Relaxed structures: VBO3

In VBO3, one V atom in 8 was replaced by Ti or Hf. All runs used one cell of 40 atoms, in which the atoms and the lattice relaxed.

Ti substituting for V in VBO3 (R-3c), 1 in 8, spin-polarized, relaxed in PBEsol (VASP):
{"group": "R-3", "cell": {"a": 9.221, "c": 14.427}, "sites": [["B", "6c", 0, 0, 0.2499], ["B", "18f", 0.0017, 0.4999, 0.7501], ["O", "18f", 0.0002, 0.1505, 0.2501], ["O", "18f", 0.0008, 0.3495, 0.7496], ["O", "18f", 0.0163, 0.8336, 0.0834], ["O", "18f", 0.0184, 0.1833, 0.5822], ["Ti", "3b", 0, 0, 0.5], ["V", "3a", 0, 0, 0], ["V", "9d", 0, 0.5, 0.5], ["V", "9e", 0, 0.5, 0]]}

Hf substituting for V in VBO3 (R-3c), 1 in 8, spin-polarized, relaxed in PBEsol (VASP):
{"group": "R-3", "cell": {"a": 9.278, "c": 14.552}, "sites": [["B", "6c", 0, 0, 0.2488], ["B", "18f", 0.0066, 0.5019, 0.7486], ["Hf", "3b", 0, 0, 0.5], ["O", "18f", 0.001, 0.1504, 0.2495], ["O", "18f", 0.0015, 0.3504, 0.7496], ["O", "18f", 0.0151, 0.8349, 0.083], ["O", "18f", 0.0219, 0.189, 0.5845], ["V", "3a", 0, 0, 0], ["V", "9d", 0, 0.5, 0.5], ["V", "9e", 0, 0.5, 0]]}
